Relaxed structures: RhCu

In RhCu, every Rh atom was replaced by Ni or Ru. Each began in the structure of RhCu, and the atoms and the lattice relaxed within its symmetry.

RhCu (Amm2), relaxed in PBEsol (our DFT code):
{"group": "Amm2", "cell": {"a": 4.315, "b": 7.806, "c": 4.493}, "sites": [["Cu", "2b", 0.5, 0, 0.6543], ["Cu", "4d", 0, 0.165, 0.4998], ["Rh", "2a", 0, 0, 0.999], ["Rh", "4e", 0.5, 0.1667, 0.1549]]}

RhCu (Amm2), relaxed in optB86b-vdW (VASP):
{"group": "Amm2", "cell": {"a": 4.35, "b": 7.87, "c": 4.523}, "sites": [["Cu", "2b", 0.5, 0, 0.6533], ["Cu", "4d", 0, 0.1649, 0.5008], ["Rh", "2a", 0, 0, 0.0005], ["Rh", "4e", 0.5, 0.1666, 0.1536]]}

RhCu (Amm2), relaxed in optPBE-vdW (VASP):
{"group": "Amm2", "cell": {"a": 4.404, "b": 7.964, "c": 4.575}, "sites": [["Cu", "2b", 0.5, 0, 0.6533], ["Cu", "4d", 0, 0.1651, 0.5009], ["Rh", "2a", 0, 0, 0.001], ["Rh", "4e", 0.5, 0.1665, 0.1533]]}

RhCu (Amm2), relaxed in r2SCAN+rVV10 (our DFT code):
{"group": "Amm2", "cell": {"a": 4.323, "b": 7.814, "c": 4.498}, "sites": [["Cu", "2b", 0.5, 0, 0.6537], ["Cu", "4d", 0, 0.1646, 0.5002], ["Rh", "2a", 0, 0, 0.9985], ["Rh", "4e", 0.5, 0.1669, 0.155]]}

RhCu (Amm2), relaxed in HSE06 (our DFT code):
{"group": "Amm2", "cell": {"a": 4.364, "b": 7.854, "c": 4.513}, "sites": [["Cu", "2b", 0.5, 0, 0.6508], ["Cu", "4d", 0, 0.1647, 0.5027], ["Rh", "2a", 0, 0, 0.0056], ["Rh", "4e", 0.5, 0.1653, 0.1504]]}

RhCu (Amm2), relaxed in AM05 (SIESTA):
{"group": "Amm2", "cell": {"a": 4.304, "b": 7.802, "c": 4.492}, "sites": [["Cu", "2b", 0.5, 0, 0.6535], ["Cu", "4d", 0, 0.1647, 0.5007], ["Rh", "2a", 0, 0, 0.9992], ["Rh", "4e", 0.5, 0.1668, 0.1542]]}

NiCu (Amm2), spin-polarized, relaxed in r2SCAN (our DFT code):
{"group": "Amm2", "cell": {"a": 4.099, "b": 7.459, "c": 4.292}, "sites": [["Cu", "2b", 0.5, 0, 0.66], ["Cu", "4d", 0, 0.1677, 0.4958], ["Ni", "2a", 0, 0, 0.0016], ["Ni", "4e", 0.5, 0.1638, 0.1547]]}

NiCu (Amm2), spin-polarized, relaxed in PBEsol (our DFT code):
{"group": "Amm2", "cell": {"a": 4.078, "b": 7.429, "c": 4.282}, "sites": [["Cu", "2b", 0.5, 0, 0.6605], ["Cu", "4d", 0, 0.168, 0.4946], ["Ni", "2a", 0, 0, 0.0002], ["Ni", "4e", 0.5, 0.1645, 0.1563]]}

NiCu (Amm2), spin-polarized, relaxed in r2SCAN+rVV10 (our DFT code):
{"group": "Amm2", "cell": {"a": 4.082, "b": 7.43, "c": 4.275}, "sites": [["Cu", "2b", 0.5, 0, 0.6598], ["Cu", "4d", 0, 0.1677, 0.4958], ["Ni", "2a", 0, 0, 0.0014], ["Ni", "4e", 0.5, 0.164, 0.1549]]}

NiCu (Amm2), spin-polarized, relaxed in HSE06 (our DFT code) (doubtful):
{"group": "Amm2", "cell": {"a": 4.184, "b": 7.871, "c": 4.364}, "sites": [["Cu", "2b", 0.5, 0, 0.6558], ["Cu", "4d", 0, 0.1668, 0.4965], ["Ni", "2a", 0, 0, 0.9959], ["Ni", "4e", 0.5, 0.1683, 0.1589]]}

RuCu (Amm2), relaxed in PBEsol (our DFT code):
{"group": "Amm2", "cell": {"a": 4.235, "b": 7.758, "c": 4.554}, "sites": [["Cu", "2b", 0.5, 0, 0.3417], ["Cu", "4d", 0, 0.1637, 0.5024], ["Ru", "2a", 0, 0, 0.0052], ["Ru", "4e", 0.5, 0.167, 0.8429]]}

RuCu (Amm2), relaxed in optB86b-vdW (VASP):
{"group": "Amm2", "cell": {"a": 4.262, "b": 7.809, "c": 4.584}, "sites": [["Cu", "2b", 0.5, 0, 0.3425], ["Cu", "4d", 0, 0.1638, 0.5015], ["Ru", "2a", 0, 0, 0.004], ["Ru", "4e", 0.5, 0.1665, 0.844]]}

RuCu (Amm2), relaxed in optPBE-vdW (VASP):
{"group": "Amm2", "cell": {"a": 4.313, "b": 7.898, "c": 4.633}, "sites": [["Cu", "2b", 0.5, 0, 0.3424], ["Cu", "4d", 0, 0.164, 0.5013], ["Ru", "2a", 0, 0, 0.0033], ["Ru", "4e", 0.5, 0.1664, 0.8445]]}

RuCu (Amm2), relaxed in r2SCAN+rVV10 (our DFT code):
{"group": "Amm2", "cell": {"a": 4.239, "b": 7.764, "c": 4.559}, "sites": [["Cu", "2b", 0.5, 0, 0.3426], ["Cu", "4d", 0, 0.1634, 0.5017], ["Ru", "2a", 0, 0, 0.0053], ["Ru", "4e", 0.5, 0.1671, 0.8431]]}

RuCu (Amm2), relaxed in HSE06 (our DFT code):
{"group": "Amm2", "cell": {"a": 4.244, "b": 7.798, "c": 4.583}, "sites": [["Cu", "2b", 0.5, 0, 0.3433], ["Cu", "4d", 0, 0.164, 0.4996], ["Ru", "2a", 0, 0, 0.999], ["Ru", "4e", 0.5, 0.1646, 0.8479]]}

RuCu (Amm2), relaxed in AM05 (SIESTA):
{"group": "Amm2", "cell": {"a": 4.228, "b": 7.749, "c": 4.545}, "sites": [["Cu", "2b", 0.5, 0, 0.3422], ["Cu", "4d", 0, 0.1636, 0.5021], ["Ru", "2a", 0, 0, 0.0054], ["Ru", "4e", 0.5, 0.1671, 0.8428]]}

NiCu (Amm2), held on the lattice of RhCu, spin-polarized, relaxed in r2SCAN (our DFT code):
{"group": "Amm2", "cell": {"a": 4.34, "b": 7.845, "c": 4.511}, "sites": [["Cu", "2b", 0.5, 0, 0.6611], ["Cu", "4d", 0, 0.1687, 0.4955], ["Ni", "2a", 0, 0, 0.0053], ["Ni", "4e", 0.5, 0.161, 0.1526]]}

NiCu (Amm2), held on the lattice of RhCu, spin-polarized, relaxed in PBEsol (our DFT code):
{"group": "Amm2", "cell": {"a": 4.315, "b": 7.806, "c": 4.493}, "sites": [["Cu", "2b", 0.5, 0, 0.661], ["Cu", "4d", 0, 0.169, 0.4946], ["Ni", "2a", 0, 0, 0.0049], ["Ni", "4e", 0.5, 0.1625, 0.1538]]}

NiCu (Amm2), held on the lattice of RhCu, spin-polarized, relaxed in r2SCAN+rVV10 (our DFT code):
{"group": "Amm2", "cell": {"a": 4.323, "b": 7.814, "c": 4.498}, "sites": [["Cu", "2b", 0.5, 0, 0.661], ["Cu", "4d", 0, 0.1685, 0.4955], ["Ni", "2a", 0, 0, 0.0047], ["Ni", "4e", 0.5, 0.1613, 0.1529]]}

NiCu (Amm2), held on the lattice of RhCu, spin-polarized, relaxed in HSE06 (our DFT code) (doubtful):
{"group": "Amm2", "cell": {"a": 4.364, "b": 7.853, "c": 4.513}, "sites": [["Cu", "2b", 0.5, 0, 0.6647], ["Cu", "4d", 0, 0.1668, 0.487], ["Ni", "2a", 0, 0, 0.9851], ["Ni", "4e", 0.5, 0.1671, 0.1694]]}
